Monoclinic Li2O3 from first principles

This crystal was built from Li2N3 (C2/m; itself made from Au2P3 by substitution) by replacing N by P, then replacing P by O.

Structure relaxed by PBE in the program VASP. Relaxed separately: the machine-learned potential SevenNet-l3i5.

Computing times, on virtual CPUs of a shared server
Method | k-points | One run
PBE (VASP) | 7×7×9 | 3.5 min on 2 CPUs
LAK (VASP) | 7×7×9 | 5.5 min on 4 CPUs
SevenNet-l3i5 | n/a | under 1 s on 1 CPU
One run is the wall time to compute the 10-atom cell from scratch, at fixed geometry with those k-points, plus any analysis of its bands, orbitals and charges, which differs between methods.

An atom moved by 1.2 Å as the cell relaxed, so its bonds may not be those that it was built with. The cell's proportions changed by 67% as it relaxed. A machine-learned potential finds that this structure, once disturbed, distorts and gains at least 119 meV per atom.

Formation energy (eV/atom): PBE gives −0.966, SevenNet-l3i5 gives −0.959
Volume per atom (Å³): PBE gives 9.60, SevenNet-l3i5 gives 9.71

It has no band gap in PBE.

At 0 K, SevenNet-l3i5 finds it unstable, with imaginary vibration at the zone centre (down to 216i cm⁻¹).

The crystal is monoclinic (C2/m). Its primitive cell in JSON:
{"lattice_angstrom": [[2.0532, -8.3101, -0.2334], [2.0532, 8.3101, -0.2334], [-1.249, 0.0, 2.9566]], "species": ["Li", "Li", "Li", "Li", "O", "O", "O", "O", "O", "O"], "fractional": [[0.0829, 0.9171, 0.0], [0.9171, 0.0829, 0.0], [0.5, 0.0, 0.5], [0.0, 0.5, 0.5], [0.3134, 0.3134, 0.8886], [0.6866, 0.6866, 0.1114], [0.5008, 0.8468, 0.0024], [0.1532, 0.4992, 0.9976], [0.8468, 0.5008, 0.0024], [0.4992, 0.1532, 0.9976]]}